Relaxed structures: VGeO4

Films of VGeO4 with (100) faces were cut to different thicknesses. Each has the bulk's composition, and bare surfaces. Indices refer to the conventional cell of the ordered crystal (Cmmm). The in-plane lattice was held at the bulk's, and all atoms relaxed.

VGeO4 (Cmmm), spin-polarized, relaxed in PBEsol (Quantum ESPRESSO):
{"group": "Cmmm", "cell": {"a": 6.323, "b": 6.361, "c": 2.852}, "sites": [["Ge", "2b", 0, 0.5, 0], ["O", "4h", 0.1947, 0.5, 0.5], ["O", "4i", 0, 0.1987, 0], ["V", "2d", 0, 0, 0.5]]}

The (100) surface of VGeO4 (Cmmm), 6.3 Å film, spin-polarized, relaxed in PBEsol (Quantum ESPRESSO):
12
Lattice="2.8523 0 0 0 6.3605 0 0 0 18.6333" pbc="T T F"
O 1.426 0 6.309
Ge 0 0 7.362
O 0 1.974 7.611
O 0 4.387 7.611
V 1.426 3.18 8.047
O 1.426 0 8.851
O 1.426 3.18 9.782
V 1.426 0 10.587
O 0 1.207 11.022
O 0 5.154 11.022
Ge 0 3.18 11.272
O 1.426 3.18 12.324

The (100) surface of VGeO4 (Cmmm), 9.5 Å film, spin-polarized, relaxed in PBEsol (Quantum ESPRESSO):
18
Lattice="2.8523 0 0 0 6.3605 0 0 0 21.8003" pbc="T T F"
O 1.426 0 6.478
O 0 1.994 7.55
O 0 4.367 7.55
Ge 0 0 7.557
V 1.426 3.18 7.88
O 1.426 0 8.997
O 1.426 3.18 9.667
V 1.426 0 10.9
O 0 1.318 10.9
Ge 0 3.18 10.9
O 0 5.042 10.9
O 1.426 3.18 12.134
O 1.426 0 12.803
V 1.426 3.18 13.92
Ge 0 0 14.243
O 0 1.994 14.251
O 0 4.367 14.251
O 1.426 0 15.323

The (100) surface of VGeO4 (Cmmm), 12.7 Å film, spin-polarized, relaxed in PBEsol (Quantum ESPRESSO):
24
Lattice="2.8523 0 0 0 6.3605 0 0 0 24.9673" pbc="T T F"
O 1.426 0 6.314
Ge 0 0 7.376
O 0 1.983 7.554
O 0 4.378 7.554
V 1.426 3.18 7.961
O 1.426 0 8.846
O 1.426 3.18 9.718
V 1.426 0 10.629
O 0 1.272 10.859
O 0 5.089 10.859
Ge 0 3.18 11.085
O 1.426 3.18 12.216
O 1.426 0 12.752
Ge 0 0 13.882
O 0 1.909 14.108
O 0 4.452 14.108
V 1.426 3.18 14.338
O 1.426 0 15.25
O 1.426 3.18 16.122
V 1.426 0 17.007
O 0 1.197 17.413
O 0 5.163 17.413
Ge 0 3.18 17.591
O 1.426 3.18 18.653
